Relaxed structures: Sr4SnO6

In Sr4SnO6, a fraction x of the Sn atoms was replaced by Pb. Every composition used one cell of 22 atoms with 2 of these sites, and the atoms and the lattice relaxed.

Sr4SnO6 (R-3c), relaxed in PBEsol (VASP):
{"group": "R-3c", "cell": {"a": 9.857, "c": 11.996}, "sites": [["O", "36f", 0.0277, 0.1865, 0.398], ["Sn", "6b", 0, 0, 0], ["Sr", "6a", 0, 0, 0.25], ["Sr", "18e", 0, 0.3599, 0.25]]}

Sr4SnO6 (R-3c), relaxed in LDA (GPAW):
{"group": "R-3c", "cell": {"a": 9.717, "c": 11.867}, "sites": [["O", "36f", 0.027, 0.1864, 0.3982], ["Sn", "6b", 0, 0, 0], ["Sr", "6a", 0, 0, 0.25], ["Sr", "18e", 0, 0.3601, 0.25]]}

Sr4SnO6 (R-3c), relaxed in optPBE-vdW (VASP):
{"group": "R-3c", "cell": {"a": 10.006, "c": 12.165}, "sites": [["O", "36f", 0.0284, 0.1864, 0.398], ["Sn", "6b", 0, 0, 0], ["Sr", "6a", 0, 0, 0.25], ["Sr", "18e", 0, 0.3598, 0.25]]}

Sr4SnO6 (R-3c), relaxed in MS2 (VASP):
{"group": "R-3c", "cell": {"a": 9.908, "c": 12.059}, "sites": [["O", "36f", 0.0273, 0.1854, 0.3985], ["Sn", "6b", 0, 0, 0], ["Sr", "6a", 0, 0, 0.25], ["Sr", "18e", 0, 0.3608, 0.25]]}

Sr8SnPbO12 (R-3), relaxed in PBEsol (VASP):
{"group": "R-3", "cell": {"a": 9.924, "c": 12.044}, "sites": [["O", "18f", 0.0288, 0.8359, 0.8938], ["O", "18f", 0.0292, 0.1859, 0.3981], ["Pb", "3a", 0, 0, 0], ["Sn", "3b", 0, 0, 0.5], ["Sr", "6c", 0, 0, 0.2504], ["Sr", "18f", 0.0023, 0.3608, 0.2509]]}

Sr8SnPbO12 (R-3), relaxed in LDA (GPAW):
{"group": "R-3", "cell": {"a": 9.783, "c": 11.914}, "sites": [["O", "18f", 0.0283, 0.1858, 0.3983], ["O", "18f", 0.0283, 0.8353, 0.894], ["Pb", "3a", 0, 0, 0], ["Sn", "3b", 0, 0, 0.5], ["Sr", "6c", 0, 0, 0.2504], ["Sr", "18f", 0.0022, 0.361, 0.251]]}

Sr8SnPbO12 (R-3), relaxed in optPBE-vdW (VASP):
{"group": "R-3", "cell": {"a": 10.078, "c": 12.22}, "sites": [["O", "18f", 0.0296, 0.8363, 0.8935], ["O", "18f", 0.03, 0.1858, 0.3981], ["Pb", "3a", 0, 0, 0], ["Sn", "3b", 0, 0, 0.5], ["Sr", "6c", 0, 0, 0.2504], ["Sr", "18f", 0.0024, 0.3608, 0.251]]}

Sr8SnPbO12 (R-3), relaxed in MS2 (VASP):
{"group": "R-3", "cell": {"a": 9.978, "c": 12.108}, "sites": [["O", "18f", 0.0286, 0.836, 0.8939], ["O", "18f", 0.0288, 0.1847, 0.3986], ["Pb", "3a", 0, 0, 0], ["Sn", "3b", 0, 0, 0.5], ["Sr", "6c", 0, 0, 0.2502], ["Sr", "18f", 0.0025, 0.3621, 0.2511]]}

Sr4PbO6 (R-3c), relaxed in PBEsol (VASP):
{"group": "R-3c", "cell": {"a": 9.992, "c": 12.093}, "sites": [["O", "36f", 0.0307, 0.1925, 0.3939], ["Pb", "6b", 0, 0, 0], ["Sr", "6a", 0, 0, 0.25], ["Sr", "18e", 0, 0.3587, 0.25]]}

Sr4PbO6 (R-3c), relaxed in LDA (GPAW):
{"group": "R-3c", "cell": {"a": 9.847, "c": 11.961}, "sites": [["O", "36f", 0.03, 0.1925, 0.3941], ["Pb", "6b", 0, 0, 0], ["Sr", "6a", 0, 0, 0.25], ["Sr", "18e", 0, 0.3592, 0.25]]}

Sr4PbO6 (R-3c), relaxed in optPBE-vdW (VASP):
{"group": "R-3c", "cell": {"a": 10.151, "c": 12.276}, "sites": [["O", "36f", 0.0315, 0.1927, 0.3936], ["Pb", "6b", 0, 0, 0], ["Sr", "6a", 0, 0, 0.25], ["Sr", "18e", 0, 0.3588, 0.25]]}

Sr4PbO6 (R-3c), relaxed in MS2 (VASP):
{"group": "R-3c", "cell": {"a": 10.048, "c": 12.159}, "sites": [["O", "36f", 0.0304, 0.192, 0.394], ["Pb", "6b", 0, 0, 0], ["Sr", "6a", 0, 0, 0.25], ["Sr", "18e", 0, 0.3603, 0.25]]}
